Relaxed structures: Hg2Be3Se3Te2

In Hg2Be3Se3Te2, a fraction x of the Be atoms was replaced by Mg. Every composition used one cell of 10 atoms with 3 of these sites, and the atoms and the lattice relaxed.

Hg2Be3Se3Te2 (Cm), relaxed in r2SCAN (VASP):
{"group": "Cm", "cell": {"a": 13.427, "b": 4.007, "c": 10.018, "beta": 118.36}, "sites": [["Be", "2a", 0.221, 0, 0.8276], ["Be", "2a", 0.2956, 0.5, 0.1738], ["Be", "2a", 0.4902, 0.5, 0.9996], ["Hg", "2a", 0.0965, 0.5, 0.4091], ["Hg", "2a", 0.3963, 0, 0.5768], ["Se", "2a", 0.2039, 0, 0.5969], ["Se", "2a", 0.3081, 0.5, 0.9547], ["Se", "2a", 0.3676, 0, 0.298], ["Te", "2a", 0.0241, 0, 0.7803], ["Te", "2a", 0.0967, 0.5, 0.1331]]}

Hg2Be3Se3Te2 (Cm), relaxed in rSCAN (VASP):
{"group": "Cm", "cell": {"a": 13.419, "b": 4.005, "c": 10.014, "beta": 118.34}, "sites": [["Be", "2a", 0.2211, 0, 0.8277], ["Be", "2a", 0.2956, 0.5, 0.1735], ["Be", "2a", 0.4902, 0.5, 0.9997], ["Hg", "2a", 0.0963, 0.5, 0.4092], ["Hg", "2a", 0.3962, 0, 0.5769], ["Se", "2a", 0.2038, 0, 0.5972], ["Se", "2a", 0.3083, 0.5, 0.9548], ["Se", "2a", 0.3673, 0, 0.2976], ["Te", "2a", 0.0243, 0, 0.7806], ["Te", "2a", 0.0967, 0.5, 0.1329]]}

Hg2MgBe2Se3Te2 (Cm), relaxed in PBEsol (VASP):
{"group": "Cm", "cell": {"a": 13.99, "b": 4.084, "c": 10.1, "beta": 119.54}, "sites": [["Be", "2a", 0.212, 0, 0.8188], ["Be", "2a", 0.3008, 0.5, 0.1787], ["Hg", "2a", 0.0958, 0.5, 0.4232], ["Hg", "2a", 0.3893, 0, 0.5665], ["Mg", "2a", 0.4865, 0.5, 0.9999], ["Se", "2a", 0.2097, 0, 0.598], ["Se", "2a", 0.2865, 0.5, 0.9473], ["Se", "2a", 0.3771, 0, 0.2972], ["Te", "2a", 0.0204, 0, 0.754], ["Te", "2a", 0.1218, 0.5, 0.1664]]}

Hg2MgBe2Se3Te2 (Cm), relaxed in rSCAN (VASP):
{"group": "Cm", "cell": {"a": 14.061, "b": 4.12, "c": 10.188, "beta": 119.59}, "sites": [["Be", "2a", 0.211, 0, 0.8176], ["Be", "2a", 0.2995, 0.5, 0.1768], ["Hg", "2a", 0.0972, 0.5, 0.4245], ["Hg", "2a", 0.3911, 0, 0.5656], ["Mg", "2a", 0.4868, 0.5, 0.0007], ["Se", "2a", 0.2103, 0, 0.5997], ["Se", "2a", 0.2877, 0.5, 0.9482], ["Se", "2a", 0.3768, 0, 0.2962], ["Te", "2a", 0.0197, 0, 0.7556], ["Te", "2a", 0.12, 0.5, 0.165]]}

Hg2Mg2BeSe3Te2 (Cm), relaxed in PBEsol (VASP):
{"group": "Cm", "cell": {"a": 14.268, "b": 4.247, "c": 10.418, "beta": 119.77}, "sites": [["Be", "2a", 0.2894, 0.5, 0.1985], ["Hg", "2a", 0.1025, 0.5, 0.4075], ["Hg", "2a", 0.399, 0, 0.572], ["Mg", "2a", 0.0174, 0, 0.0087], ["Mg", "2a", 0.1979, 0, 0.8196], ["Se", "2a", 0.1101, 0.5, 0.6681], ["Se", "2a", 0.218, 0, 0.0827], ["Se", "2a", 0.2919, 0.5, 0.4119], ["Te", "2a", 0.3997, 0, 0.8401], ["Te", "2a", 0.4742, 0.5, 0.2409]]}

Hg2Mg3Se3Te2 (Cm), relaxed in r2SCAN (VASP):
{"group": "Cm", "cell": {"a": 14.674, "b": 4.424, "c": 10.727, "beta": 120.07}, "sites": [["Hg", "2a", 0.0989, 0.5, 0.4122], ["Hg", "2a", 0.3905, 0, 0.5828], ["Mg", "2a", 0.213, 0, 0.8102], ["Mg", "2a", 0.3093, 0.5, 0.1983], ["Mg", "2a", 0.4895, 0.5, 0.9992], ["Se", "2a", 0.1995, 0, 0.562], ["Se", "2a", 0.2995, 0.5, 0.9496], ["Se", "2a", 0.3923, 0, 0.333], ["Te", "2a", 0.0039, 0, 0.7502], ["Te", "2a", 0.1036, 0.5, 0.1525]]}
